Relaxed structures: MgLaAg2

Films of MgLaAg2 were cut with (10-10) or (11-20) faces. Each has the bulk's composition, and bare surfaces. Indices refer to the conventional cell of the ordered crystal (P63/mmc). The in-plane lattice was held at the bulk's, and all atoms relaxed.

MgLaAg2 (P63/mmc), relaxed in PBEsol (VASP):
{"group": "P6_3/mmc", "cell": {"a": 4.806, "c": 9.264}, "sites": [["Ag", "4f", "1/3", "2/3", 0.582], ["La", "2c", "1/3", "2/3", 0.25], ["Mg", "2a", 0, 0, 0]]}

The (10-10) surface of MgLaAg2 (P63/mmc), 8.3 Å film, relaxed in r2SCAN (VASP):
16
Lattice="4.8543 0 0 0 9.4249 0 0 0 19.9376" pbc="T T F"
La 0 2.356 6.716
Ag 0 5.663 6.693
Ag 0 8.474 6.693
Mg 2.427 4.783 7.753
Mg 2.427 9.354 7.753
Ag 0 0.715 9.285
Ag 0 3.997 9.285
La 0 7.069 9.498
La 2.427 2.356 10.439
Ag 2.427 5.428 10.652
Ag 2.427 8.709 10.652
Mg 0 0.071 12.184
Mg 0 4.642 12.184
Ag 2.427 0.95 13.245
Ag 2.427 3.762 13.245
La 2.427 7.069 13.222

The (10-10) surface of MgLaAg2 (P63/mmc), 8.3 Å film, relaxed in PBEsol (VASP):
16
Lattice="4.8065 0 0 0 9.2637 0 0 0 19.9376" pbc="T T F"
La 0 2.316 6.729
Ag 0 5.562 6.722
Ag 0 8.334 6.722
Mg 2.403 4.714 7.791
Mg 2.403 9.182 7.791
Ag 0 0.723 9.28
Ag 0 3.909 9.28
La 0 6.948 9.486
La 2.403 2.316 10.452
Ag 2.403 5.354 10.658
Ag 2.403 8.541 10.658
Mg 0 0.082 12.147
Mg 0 4.55 12.147
Ag 2.403 0.93 13.216
Ag 2.403 3.702 13.216
La 2.403 6.948 13.208

The (11-20) surface of MgLaAg2 (P63/mmc), 9.6 Å film, relaxed in r2SCAN (VASP):
32
Lattice="9.4249 0 0 0 8.4079 0 0 0 20.2098" pbc="T T F"
La 7.069 1.423 6.54
Mg 0 4.204 6.549
Mg 4.712 4.204 6.549
La 2.356 6.984 6.54
Ag 0.817 1.393 6.568
Ag 3.895 1.393 6.568
Ag 5.53 7.014 6.568
Ag 8.607 7.014 6.568
La 2.356 2.836 8.845
La 7.069 5.572 8.845
Mg 0 0 8.899
Mg 4.712 0 8.899
Ag 5.516 2.759 8.932
Ag 8.622 2.759 8.932
Ag 0.803 5.649 8.932
Ag 3.909 5.649 8.932
Ag 0.803 1.445 11.278
Ag 3.909 1.445 11.278
Mg 0 4.204 11.311
Mg 4.712 4.204 11.311
Ag 5.516 6.962 11.278
Ag 8.622 6.962 11.278
La 7.069 1.368 11.365
La 2.356 7.039 11.365
Ag 5.53 2.81 13.642
Ag 8.607 2.81 13.642
Ag 0.817 5.597 13.642
Ag 3.895 5.597 13.642
Mg 0 0 13.661
Mg 4.712 0 13.661
La 2.356 2.78 13.67
La 7.069 5.627 13.67

The (11-20) surface of MgLaAg2 (P63/mmc), 9.6 Å film, relaxed in PBEsol (VASP):
32
Lattice="9.2637 0 0 0 8.325 0 0 0 20.2098" pbc="T T F"
Ag 0.811 1.365 6.602
Ag 3.821 1.365 6.602
La 6.948 1.404 6.556
Mg 0 4.163 6.569
Mg 4.632 4.163 6.569
La 2.316 6.921 6.556
Ag 5.442 6.96 6.602
Ag 8.453 6.96 6.602
Mg 0 0 8.923
Mg 4.632 0 8.923
Ag 5.433 2.728 8.931
Ag 8.462 2.728 8.931
La 2.316 2.805 8.855
La 6.948 5.52 8.855
Ag 0.801 5.597 8.931
Ag 3.831 5.597 8.931
Ag 0.801 1.434 11.279
Ag 3.831 1.434 11.279
Mg 0 4.163 11.287
Mg 4.632 4.163 11.287
Ag 5.433 6.891 11.279
Ag 8.462 6.891 11.279
La 6.948 1.357 11.355
La 2.316 6.968 11.355
Mg 0 0 13.641
Mg 4.632 0 13.641
Ag 5.442 2.797 13.608
Ag 8.453 2.797 13.608
Ag 0.811 5.528 13.608
Ag 3.821 5.528 13.608
La 2.316 2.759 13.654
La 6.948 5.566 13.654
